Relaxed structures: HRhS2

Biaxial strain was applied to HRhS2 in the (010) plane. Positive strain is tensile. Indices refer to the conventional cell of the ordered crystal (Pmn21). The atoms and the rest of the lattice relaxed, so that the only stress is the imposed one.

HRhS2 (Pmn21), relaxed in rev-vdW-DF2 (Quantum ESPRESSO):
{"group": "Pmn2_1", "cell": {"a": 3.564, "b": 7.696, "c": 4.642}, "sites": [["H", "2a", 0, 0.6061, 0.7792], ["Rh", "2a", 0, 0.1368, 0.9928], ["S", "2a", 0, 0.0678, 0.4868], ["S", "2a", 0, 0.6567, 0.4966]]}

HRhS2 (Pmn21), relaxed in LDA (GPAW):
{"group": "Pmn2_1", "cell": {"a": 3.524, "b": 7.376, "c": 4.563}, "sites": [["H", "2a", 0, 0.5909, 0.7819], ["Rh", "2a", 0, 0.1408, 0.9918], ["S", "2a", 0, 0.0686, 0.4852], ["S", "2a", 0, 0.6494, 0.4965]]}

HRhS2 (Pmn21), relaxed in r2SCAN+rVV10 (VASP):
{"group": "Pmn2_1", "cell": {"a": 3.545, "b": 7.65, "c": 4.634}, "sites": [["H", "2a", 0, 0.6067, 0.7771], ["Rh", "2a", 0, 0.1367, 0.9935], ["S", "2a", 0, 0.0696, 0.4875], ["S", "2a", 0, 0.6559, 0.4973]]}

HRhS2 (Pmn21), -1.6% biaxial strain in the (010) plane, relaxed in HSE06+D3 (VASP):
{"group": "Pmn2_1", "cell": {"a": 3.467, "b": 7.956, "c": 4.518}, "sites": [["H", "2a", 0, 0.6118, 0.7726], ["Rh", "2a", 0, 0.1333, 0.9972], ["S", "2a", 0, 0.0652, 0.4945], ["S", "2a", 0, 0.6654, 0.491]]}

HRhS2 (Pmn21), -1.6% biaxial strain in the (010) plane, relaxed in rev-vdW-DF2 (Quantum ESPRESSO):
{"group": "Pmn2_1", "cell": {"a": 3.507, "b": 7.854, "c": 4.567}, "sites": [["H", "2a", 0, 0.6082, 0.7817], ["Rh", "2a", 0, 0.1363, 0.992], ["S", "2a", 0, 0.0669, 0.4872], ["S", "2a", 0, 0.6579, 0.4945]]}

HRhS2 (Pmn21), -1.6% biaxial strain in the (010) plane, relaxed in r2SCAN+D3(BJ) (VASP):
{"group": "Pmn2_1", "cell": {"a": 3.483, "b": 7.773, "c": 4.552}, "sites": [["H", "2a", 0, 0.6076, 0.7791], ["Rh", "2a", 0, 0.1367, 0.9929], ["S", "2a", 0, 0.0687, 0.4882], ["S", "2a", 0, 0.6564, 0.4951]]}

HRhS2 (Pmn21), -1.6% biaxial strain in the (010) plane, relaxed in LDA (GPAW):
{"group": "Pmn2_1", "cell": {"a": 3.468, "b": 7.529, "c": 4.49}, "sites": [["H", "2a", 0, 0.5936, 0.7849], ["Rh", "2a", 0, 0.1404, 0.9906], ["S", "2a", 0, 0.0678, 0.4853], ["S", "2a", 0, 0.6504, 0.4945]]}

HRhS2 (Pmn21), -1.6% biaxial strain in the (010) plane, relaxed in r2SCAN+rVV10 (VASP):
{"group": "Pmn2_1", "cell": {"a": 3.488, "b": 7.809, "c": 4.56}, "sites": [["H", "2a", 0, 0.6087, 0.7794], ["Rh", "2a", 0, 0.1362, 0.9928], ["S", "2a", 0, 0.0686, 0.4881], ["S", "2a", 0, 0.6572, 0.4951]]}

HRhS2 (Pmn21), -0.8% biaxial strain in the (010) plane, relaxed in HSE06+D3 (VASP):
{"group": "Pmn2_1", "cell": {"a": 3.495, "b": 7.878, "c": 4.554}, "sites": [["H", "2a", 0, 0.6104, 0.771], ["Rh", "2a", 0, 0.1335, 0.9978], ["S", "2a", 0, 0.0658, 0.4948], ["S", "2a", 0, 0.6648, 0.4919]]}

HRhS2 (Pmn21), -0.8% biaxial strain in the (010) plane, relaxed in rev-vdW-DF2 (Quantum ESPRESSO):
{"group": "Pmn2_1", "cell": {"a": 3.536, "b": 7.774, "c": 4.604}, "sites": [["H", "2a", 0, 0.6071, 0.7804], ["Rh", "2a", 0, 0.1366, 0.9924], ["S", "2a", 0, 0.0674, 0.487], ["S", "2a", 0, 0.6573, 0.4955]]}

HRhS2 (Pmn21), -0.8% biaxial strain in the (010) plane, relaxed in r2SCAN+D3(BJ) (VASP):
{"group": "Pmn2_1", "cell": {"a": 3.511, "b": 7.695, "c": 4.589}, "sites": [["H", "2a", 0, 0.6065, 0.7778], ["Rh", "2a", 0, 0.1369, 0.9934], ["S", "2a", 0, 0.0692, 0.4881], ["S", "2a", 0, 0.6558, 0.4961]]}

HRhS2 (Pmn21), -0.8% biaxial strain in the (010) plane, relaxed in LDA (GPAW):
{"group": "Pmn2_1", "cell": {"a": 3.496, "b": 7.452, "c": 4.527}, "sites": [["H", "2a", 0, 0.5922, 0.7833], ["Rh", "2a", 0, 0.1406, 0.9912], ["S", "2a", 0, 0.0682, 0.4854], ["S", "2a", 0, 0.6499, 0.4955]]}

HRhS2 (Pmn21), -0.8% biaxial strain in the (010) plane, relaxed in r2SCAN+rVV10 (VASP):
{"group": "Pmn2_1", "cell": {"a": 3.516, "b": 7.728, "c": 4.597}, "sites": [["H", "2a", 0, 0.6077, 0.7782], ["Rh", "2a", 0, 0.1364, 0.9931], ["S", "2a", 0, 0.0691, 0.4878], ["S", "2a", 0, 0.6565, 0.4962]]}

HRhS2 (Pmn21), +0.8% biaxial strain in the (010) plane, relaxed in HSE06+D3 (VASP):
{"group": "Pmn2_1", "cell": {"a": 3.552, "b": 7.731, "c": 4.628}, "sites": [["H", "2a", 0, 0.6079, 0.7679], ["Rh", "2a", 0, 0.1338, 0.9989], ["S", "2a", 0, 0.0668, 0.4951], ["S", "2a", 0, 0.6637, 0.4935]]}

HRhS2 (Pmn21), +0.8% biaxial strain in the (010) plane, relaxed in rev-vdW-DF2 (Quantum ESPRESSO):
{"group": "Pmn2_1", "cell": {"a": 3.593, "b": 7.618, "c": 4.679}, "sites": [["H", "2a", 0, 0.6049, 0.7782], ["Rh", "2a", 0, 0.137, 0.9932], ["S", "2a", 0, 0.0683, 0.4863], ["S", "2a", 0, 0.656, 0.4978]]}

HRhS2 (Pmn21), +0.8% biaxial strain in the (010) plane, relaxed in r2SCAN+D3(BJ) (VASP):
{"group": "Pmn2_1", "cell": {"a": 3.568, "b": 7.546, "c": 4.663}, "sites": [["H", "2a", 0, 0.6046, 0.7758], ["Rh", "2a", 0, 0.1374, 0.9941], ["S", "2a", 0, 0.0701, 0.4871], ["S", "2a", 0, 0.6546, 0.4984]]}

HRhS2 (Pmn21), +0.8% biaxial strain in the (010) plane, relaxed in LDA (GPAW):
{"group": "Pmn2_1", "cell": {"a": 3.552, "b": 7.303, "c": 4.6}, "sites": [["H", "2a", 0, 0.5892, 0.7804], ["Rh", "2a", 0, 0.141, 0.9924], ["S", "2a", 0, 0.069, 0.4851], ["S", "2a", 0, 0.649, 0.4975]]}

HRhS2 (Pmn21), +0.8% biaxial strain in the (010) plane, relaxed in r2SCAN+rVV10 (VASP):
{"group": "Pmn2_1", "cell": {"a": 3.573, "b": 7.573, "c": 4.671}, "sites": [["H", "2a", 0, 0.6057, 0.7761], ["Rh", "2a", 0, 0.1369, 0.9939], ["S", "2a", 0, 0.0701, 0.4869], ["S", "2a", 0, 0.6552, 0.4985]]}

HRhS2 (Pmn21), +1.6% biaxial strain in the (010) plane, relaxed in HSE06+D3 (VASP):
{"group": "Pmn2_1", "cell": {"a": 3.58, "b": 7.66, "c": 4.665}, "sites": [["H", "2a", 0, 0.6068, 0.7667], ["Rh", "2a", 0, 0.1341, 0.9993], ["S", "2a", 0, 0.0673, 0.4949], ["S", "2a", 0, 0.6632, 0.4945]]}

HRhS2 (Pmn21), +1.6% biaxial strain in the (010) plane, relaxed in rev-vdW-DF2 (Quantum ESPRESSO):
{"group": "Pmn2_1", "cell": {"a": 3.622, "b": 7.545, "c": 4.716}, "sites": [["H", "2a", 0, 0.6041, 0.7773], ["Rh", "2a", 0, 0.1372, 0.9936], ["S", "2a", 0, 0.0687, 0.4855], ["S", "2a", 0, 0.6555, 0.499]]}

HRhS2 (Pmn21), +1.6% biaxial strain in the (010) plane, relaxed in r2SCAN+D3(BJ) (VASP):
{"group": "Pmn2_1", "cell": {"a": 3.596, "b": 7.474, "c": 4.7}, "sites": [["H", "2a", 0, 0.6037, 0.775], ["Rh", "2a", 0, 0.1375, 0.9945], ["S", "2a", 0, 0.0707, 0.4862], ["S", "2a", 0, 0.654, 0.4998]]}

HRhS2 (Pmn21), +1.6% biaxial strain in the (010) plane, relaxed in LDA (GPAW):
{"group": "Pmn2_1", "cell": {"a": 3.58, "b": 7.233, "c": 4.636}, "sites": [["H", "2a", 0, 0.5879, 0.7791], ["Rh", "2a", 0, 0.1411, 0.993], ["S", "2a", 0, 0.0694, 0.4846], ["S", "2a", 0, 0.6486, 0.4987]]}

HRhS2 (Pmn21), +1.6% biaxial strain in the (010) plane, relaxed in r2SCAN+rVV10 (VASP):
{"group": "Pmn2_1", "cell": {"a": 3.601, "b": 7.5, "c": 4.708}, "sites": [["H", "2a", 0, 0.6047, 0.7753], ["Rh", "2a", 0, 0.1371, 0.9943], ["S", "2a", 0, 0.0706, 0.486], ["S", "2a", 0, 0.6546, 0.4998]]}

HRhS2 (Pmn21), +1.6% biaxial strain in the (010) plane, other dimensions held, relaxed in HSE06+D3 (VASP):
{"group": "Pmn2_1", "cell": {"a": 3.58, "b": 7.8, "c": 4.665}, "sites": [["H", "2a", 0, 0.6121, 0.7658], ["Rh", "2a", 0, 0.1319, 0.9999], ["S", "2a", 0, 0.0659, 0.4958], ["S", "2a", 0, 0.6683, 0.4939]]}

HRhS2 (Pmn21), +1.6% biaxial strain in the (010) plane, other dimensions held, relaxed in rev-vdW-DF2 (Quantum ESPRESSO):
{"group": "Pmn2_1", "cell": {"a": 3.622, "b": 7.696, "c": 4.716}, "sites": [["H", "2a", 0, 0.608, 0.7749], ["Rh", "2a", 0, 0.1349, 0.9952], ["S", "2a", 0, 0.0672, 0.4876], ["S", "2a", 0, 0.6611, 0.4978]]}

HRhS2 (Pmn21), +1.6% biaxial strain in the (010) plane, other dimensions held, relaxed in r2SCAN+D3(BJ) (VASP):
{"group": "Pmn2_1", "cell": {"a": 3.596, "b": 7.62, "c": 4.7}, "sites": [["H", "2a", 0, 0.6075, 0.7729], ["Rh", "2a", 0, 0.1354, 0.9959], ["S", "2a", 0, 0.069, 0.4879], ["S", "2a", 0, 0.6592, 0.4987]]}

HRhS2 (Pmn21), +1.6% biaxial strain in the (010) plane, other dimensions held, relaxed in LDA (GPAW):
{"group": "Pmn2_1", "cell": {"a": 3.58, "b": 7.377, "c": 4.636}, "sites": [["H", "2a", 0, 0.5921, 0.7767], ["Rh", "2a", 0, 0.1388, 0.9946], ["S", "2a", 0, 0.0678, 0.4865], ["S", "2a", 0, 0.654, 0.4976]]}

HRhS2 (Pmn21), +1.6% biaxial strain in the (010) plane, other dimensions held, relaxed in r2SCAN+rVV10 (VASP):
{"group": "Pmn2_1", "cell": {"a": 3.601, "b": 7.649, "c": 4.708}, "sites": [["H", "2a", 0, 0.6087, 0.7731], ["Rh", "2a", 0, 0.1349, 0.9958], ["S", "2a", 0, 0.0689, 0.4879], ["S", "2a", 0, 0.66, 0.4986]]}
